Relaxed structures: SrBi2O4

In SrBi2O4, a fraction x of the Sr atoms was replaced by Ca. Every composition used one cell of 14 atoms with 2 of these sites, and the atoms and the lattice relaxed.

SrBi2O4 (C2/m), relaxed in LDA (SIESTA):
{"group": "C2/m", "cell": {"a": 19.072, "b": 4.252, "c": 5.768, "beta": 92.07}, "sites": [["Bi", "4i", 0.0673, 0.5, 0.2707], ["Bi", "4i", 0.1064, 0, 0.7744], ["O", "4i", 0.0804, 0.5, 0.897], ["O", "4i", 0.0938, 0, 0.164], ["O", "4i", 0.1664, 0.5, 0.4533], ["O", "4i", 0.213, 0, 0.8416], ["Sr", "4i", 0.228, 0, 0.2671]]}

SrCaBi4O8 (Cm), relaxed in rVV10 (our DFT code):
{"group": "Cm", "cell": {"a": 19.237, "b": 4.35, "c": 6.03, "beta": 94.63}, "sites": [["Bi", "2a", 0.0753, 0.5, 0.2804], ["Bi", "2a", 0.101, 0, 0.8055], ["Bi", "2a", 0.3989, 0.5, 0.1872], ["Bi", "2a", 0.4242, 0, 0.7187], ["Ca", "2a", 0.2618, 0.5, 0.7457], ["O", "2a", 0.0903, 0.5, 0.9229], ["O", "2a", 0.0921, 0, 0.1739], ["O", "2a", 0.1768, 0.5, 0.4373], ["O", "2a", 0.2076, 0, 0.8468], ["O", "2a", 0.2924, 0.5, 0.1293], ["O", "2a", 0.3216, 0, 0.5852], ["O", "2a", 0.406, 0.5, 0.8226], ["O", "2a", 0.4177, 0, 0.0817], ["Sr", "2a", 0.2343, 0, 0.2627]]}

SrCaBi4O8 (Cm), relaxed in HSE06+D3(BJ) (our DFT code):
{"group": "Cm", "cell": {"a": 18.852, "b": 4.252, "c": 5.863, "beta": 94.13}, "sites": [["Bi", "2a", 0.075, 0.5, 0.2821], ["Bi", "2a", 0.1002, 0, 0.8081], ["Bi", "2a", 0.3998, 0.5, 0.1858], ["Bi", "2a", 0.4247, 0, 0.7172], ["Ca", "2a", 0.2617, 0.5, 0.7454], ["O", "2a", 0.0907, 0, 0.1739], ["O", "2a", 0.0936, 0.5, 0.9285], ["O", "2a", 0.1752, 0.5, 0.4358], ["O", "2a", 0.206, 0, 0.8447], ["O", "2a", 0.294, 0.5, 0.1317], ["O", "2a", 0.3231, 0, 0.5851], ["O", "2a", 0.4085, 0.5, 0.8234], ["O", "2a", 0.4131, 0, 0.0755], ["Sr", "2a", 0.2344, 0, 0.2627]]}

SrCaBi4O8 (Cm), relaxed in LDA (SIESTA):
{"group": "Cm", "cell": {"a": 19.237, "b": 4.123, "c": 5.725, "beta": 92.28}, "sites": [["Bi", "2a", 0.069, 0.5, 0.2677], ["Bi", "2a", 0.1115, 0, 0.7626], ["Bi", "2a", 0.388, 0.5, 0.2419], ["Bi", "2a", 0.4317, 0, 0.7316], ["Ca", "2a", 0.2291, 0, 0.2556], ["O", "2a", 0.0732, 0.5, 0.8865], ["O", "2a", 0.1041, 0, 0.1634], ["O", "2a", 0.1673, 0.5, 0.4609], ["O", "2a", 0.2157, 0, 0.8582], ["O", "2a", 0.2822, 0.5, 0.1644], ["O", "2a", 0.3329, 0, 0.5276], ["O", "2a", 0.4002, 0.5, 0.8407], ["O", "2a", 0.423, 0, 0.1104], ["Sr", "2a", 0.2721, 0.5, 0.7285]]}

CaBi2O4 (C2/m), relaxed in r2SCAN+D3(BJ) (our DFT code):
{"group": "C2/m", "cell": {"a": 18.989, "b": 4.232, "c": 5.875, "beta": 94.54}, "sites": [["Bi", "4i", 0.0787, 0.5, 0.2841], ["Bi", "4i", 0.1052, 0, 0.8079], ["Ca", "4i", 0.2361, 0, 0.2572], ["O", "4i", 0.0918, 0.5, 0.9252], ["O", "4i", 0.0998, 0, 0.1787], ["O", "4i", 0.1791, 0.5, 0.4367], ["O", "4i", 0.2108, 0, 0.8605]]}

CaBi2O4 (C2/m), relaxed in rVV10 (our DFT code):
{"group": "C2/m", "cell": {"a": 19.14, "b": 4.28, "c": 5.948, "beta": 94.62}, "sites": [["Bi", "4i", 0.0766, 0.5, 0.2819], ["Bi", "4i", 0.1058, 0, 0.8], ["Ca", "4i", 0.2352, 0, 0.2584], ["O", "4i", 0.0848, 0.5, 0.9151], ["O", "4i", 0.1002, 0, 0.1766], ["O", "4i", 0.1784, 0.5, 0.4408], ["O", "4i", 0.2125, 0, 0.8614]]}

CaBi2O4 (C2/m), relaxed in HSE06+D3(BJ) (our DFT code):
{"group": "C2/m", "cell": {"a": 18.694, "b": 4.201, "c": 5.794, "beta": 94.33}, "sites": [["Bi", "4i", 0.0764, 0.5, 0.2861], ["Bi", "4i", 0.1033, 0, 0.8065], ["Ca", "4i", 0.2358, 0, 0.258], ["O", "4i", 0.0895, 0.5, 0.9246], ["O", "4i", 0.0966, 0, 0.1784], ["O", "4i", 0.178, 0.5, 0.4359], ["O", "4i", 0.2097, 0, 0.8598]]}

CaBi2O4 (C2/m), relaxed in LDA (SIESTA):
{"group": "C2/m", "cell": {"a": 19.319, "b": 3.991, "c": 5.701, "beta": 92.6}, "sites": [["Bi", "4i", 0.07, 0.5, 0.2618], ["Bi", "4i", 0.1161, 0, 0.7451], ["Ca", "4i", 0.2296, 0, 0.2589], ["O", "4i", 0.0697, 0.5, 0.878], ["O", "4i", 0.1097, 0, 0.1563], ["O", "4i", 0.1693, 0.5, 0.4772], ["O", "4i", 0.2198, 0, 0.8514]]}
